Relaxed structures: LaAg3Sb2

Shear strain was applied to LaAg3Sb2 between [1-100] and [11-20]. The strain is the decrease of the right angle between them, in hundredths of a radian. Indices refer to the conventional cell of the ordered crystal (P-3m1). Only the atoms relaxed in the strained cells.

LaAg3Sb2 (P-3m1), relaxed in SOGGA (VASP):
{"group": "P-3m1", "cell": {"a": 4.613, "c": 7.269}, "sites": [["Ag", "1b", 0, 0, 0.5], ["Ag", "2d", "1/3", "2/3", 0.3472], ["La", "1a", 0, 0, 0], ["Sb", "2d", "1/3", "2/3", 0.7571]]}

LaAg3Sb2 (P-3m1), relaxed in vdW-DF2 (SIESTA):
{"group": "P-3m1", "cell": {"a": 4.896, "c": 7.901}, "sites": [["Ag", "1b", 0, 0, 0.5], ["Ag", "2d", "1/3", "2/3", 0.3617], ["La", "1a", 0, 0, 0], ["Sb", "2d", "1/3", "2/3", 0.7689]]}

LaAg3Sb2 (P-3m1), +1.12% shear strain between [1-100] and [11-20], relaxed in r2SCAN (VASP):
{"group": "P-1", "cell": {"a": 4.661, "b": 4.684, "c": 7.546, "alpha": 90.0, "beta": 90.0, "gamma": 119.52}, "sites": [["Ag", "1b", 0, 0, 0.5], ["Ag", "2i", 0.3333, 0.6672, 0.6473], ["La", "1a", 0, 0, 0], ["Sb", "2i", 0.3334, 0.6669, 0.2418]]}

LaAg3Sb2 (P-3m1), +1.12% shear strain between [1-100] and [11-20], relaxed in PBEsol (VASP):
{"group": "P-1", "cell": {"a": 4.609, "b": 4.631, "c": 7.335, "alpha": 90.0, "beta": 90.0, "gamma": 119.52}, "sites": [["Ag", "1b", 0, 0, 0.5], ["Ag", "2i", 0.3334, 0.6676, 0.6519], ["La", "1a", 0, 0, 0], ["Sb", "2i", 0.3333, 0.6666, 0.2422]]}

LaAg3Sb2 (P-3m1), +1.12% shear strain between [1-100] and [11-20], relaxed in SOGGA (VASP):
{"group": "P-1", "cell": {"a": 4.59, "b": 4.613, "c": 7.269, "alpha": 90.0, "beta": 90.0, "gamma": 119.52}, "sites": [["Ag", "1b", 0, 0, 0.5], ["Ag", "2i", 0.3333, 0.6672, 0.6528], ["La", "1a", 0, 0, 0], ["Sb", "2i", 0.3334, 0.667, 0.243]]}

LaAg3Sb2 (P-3m1), +1.12% shear strain between [1-100] and [11-20], relaxed in vdW-DF2 (SIESTA):
{"group": "P-1", "cell": {"a": 4.872, "b": 4.896, "c": 7.903, "alpha": 90.0, "beta": 90.0, "gamma": 119.52}, "sites": [["Ag", "1b", 0, 0, 0.5], ["Ag", "2i", 0.3335, 0.6668, 0.6382], ["La", "1a", 0, 0, 0], ["Sb", "2i", 0.3333, 0.6667, 0.2311]]}

LaAg3Sb2 (P-3m1), +2.25% shear strain between [1-100] and [11-20], relaxed in r2SCAN (VASP):
{"group": "P-1", "cell": {"a": 4.638, "b": 4.684, "c": 7.546, "alpha": 90.0, "beta": 90.0, "gamma": 119.03}, "sites": [["Ag", "1b", 0, 0, 0.5], ["Ag", "2i", 0.3334, 0.6677, 0.6473], ["La", "1a", 0, 0, 0], ["Sb", "2i", 0.3334, 0.6671, 0.2419]]}

LaAg3Sb2 (P-3m1), +2.25% shear strain between [1-100] and [11-20], relaxed in PBEsol (VASP):
{"group": "P-1", "cell": {"a": 4.586, "b": 4.631, "c": 7.335, "alpha": 90.0, "beta": 90.0, "gamma": 119.03}, "sites": [["Ag", "1b", 0, 0, 0.5], ["Ag", "2i", 0.3335, 0.6684, 0.652], ["La", "1a", 0, 0, 0], ["Sb", "2i", 0.3332, 0.6667, 0.2423]]}

LaAg3Sb2 (P-3m1), +2.25% shear strain between [1-100] and [11-20], relaxed in SOGGA (VASP):
{"group": "P-1", "cell": {"a": 4.568, "b": 4.613, "c": 7.269, "alpha": 90.0, "beta": 90.0, "gamma": 119.03}, "sites": [["Ag", "1b", 0, 0, 0.5], ["Ag", "2i", 0.3332, 0.6679, 0.6529], ["La", "1a", 0, 0, 0], ["Sb", "2i", 0.3334, 0.6671, 0.2431]]}

LaAg3Sb2 (P-3m1), +2.25% shear strain between [1-100] and [11-20], relaxed in vdW-DF2 (SIESTA):
{"group": "P-1", "cell": {"a": 4.849, "b": 4.897, "c": 7.903, "alpha": 90.0, "beta": 90.0, "gamma": 119.03}, "sites": [["Ag", "1b", 0, 0, 0.5], ["Ag", "2i", 0.3337, 0.6667, 0.6383], ["La", "1a", 0, 0, 0], ["Sb", "2i", 0.3332, 0.667, 0.2311]]}

LaAg3Sb2 (P-3m1), +3.38% shear strain between [1-100] and [11-20], relaxed in r2SCAN (VASP):
{"group": "P-1", "cell": {"a": 4.615, "b": 4.684, "c": 7.546, "alpha": 90.0, "beta": 90.0, "gamma": 118.54}, "sites": [["Ag", "1b", 0, 0, 0.5], ["Ag", "2i", 0.3335, 0.6683, 0.6474], ["La", "1a", 0, 0, 0], ["Sb", "2i", 0.3333, 0.6674, 0.2419]]}

LaAg3Sb2 (P-3m1), +3.38% shear strain between [1-100] and [11-20], relaxed in PBEsol (VASP):
{"group": "P-1", "cell": {"a": 4.564, "b": 4.632, "c": 7.335, "alpha": 90.0, "beta": 90.0, "gamma": 118.54}, "sites": [["Ag", "1b", 0, 0, 0.5], ["Ag", "2i", 0.3335, 0.6691, 0.6522], ["La", "1a", 0, 0, 0], ["Sb", "2i", 0.3332, 0.6669, 0.2425]]}

LaAg3Sb2 (P-3m1), +3.38% shear strain between [1-100] and [11-20], relaxed in SOGGA (VASP):
{"group": "P-1", "cell": {"a": 4.545, "b": 4.613, "c": 7.269, "alpha": 90.0, "beta": 90.0, "gamma": 118.54}, "sites": [["Ag", "1b", 0, 0, 0.5], ["Ag", "2i", 0.3333, 0.6687, 0.653], ["La", "1a", 0, 0, 0], ["Sb", "2i", 0.3333, 0.6672, 0.2431]]}

LaAg3Sb2 (P-3m1), +3.38% shear strain between [1-100] and [11-20], relaxed in vdW-DF2 (SIESTA):
{"group": "P-1", "cell": {"a": 4.825, "b": 4.897, "c": 7.903, "alpha": 90.0, "beta": 90.0, "gamma": 118.54}, "sites": [["Ag", "1b", 0, 0, 0.5], ["Ag", "2i", 0.3337, 0.6665, 0.6384], ["La", "1a", 0, 0, 0], ["Sb", "2i", 0.3333, 0.6675, 0.2311]]}
